Trigonal Pb3HgTe4 from first principles

This crystal was built from Cd3HgTe4 (R3m; itself made from CdTe by substitution) by replacing Cd by Pb.

How was it computed?
We optimised the atoms and lattice with plane-wave PBE in VASP, keeping the symmetry. For comparison we relaxed it with the machine-learned potential SevenNet-0 and r2SCAN (VASP).

Computing times, on virtual CPUs of a shared server
Method | k-points | One run
PBE (VASP) | 7×7×7 | 5.7 min on 2 CPUs
r2SCAN (VASP) | 7×7×7 | 12 min on 16 CPUs
SevenNet-0 | n/a | under 1 s on 1 CPU
One run is the wall time to compute the 8-atom cell from scratch, at fixed geometry with those k-points, plus any analysis of its bands, orbitals and charges, which differs between methods.

The cell's proportions changed by 25% as it relaxed. A machine-learned potential finds that this structure, once disturbed, distorts and gains at least 103 meV per atom. Spin-orbit coupling is left out of the properties listed below, though the crystal holds Hg, Pb and Te.

Where are the atoms?
The crystal is trigonal (R3m). Its primitive cell in extended XYZ format, in Å:
8
Lattice="-4.6714 0 0 2.3357 -4.0456 0 2.3357 1.3485 18.9769" pbc="T T T"
Pb 0 -2.697 18.866
Pb 0 0 13.86
Pb 0 -2.697 4.907
Te 0 -2.697 15.4
Te 0 0 10.332
Te -2.336 -1.349 6.418
Te 0 -2.697 1.424
Hg -2.336 -1.349 9.445

Hg has 4 Te at 2.84 to 3.03 Å.

What does the calculation predict?
Band gap (eV): PBE gives 0.27, r2SCAN gives 0.70
Formation energy (eV/atom): PBE gives −0.216, SevenNet-0 gives −0.300
Volume per atom (Å³): PBE gives 44.83, SevenNet-0 gives 44.36, r2SCAN gives 43.63
Harmonic-mean electron mass (m_e): r2SCAN gives 0.125
Harmonic-mean hole mass (m_e): r2SCAN gives 0.45
Highest TO phonon at Γ (cm⁻¹): SevenNet-0 gives 127

What is known of its stability?
At 0 K, local-orbital PBE in the program SIESTA finds a vibration that is very soft or unstable.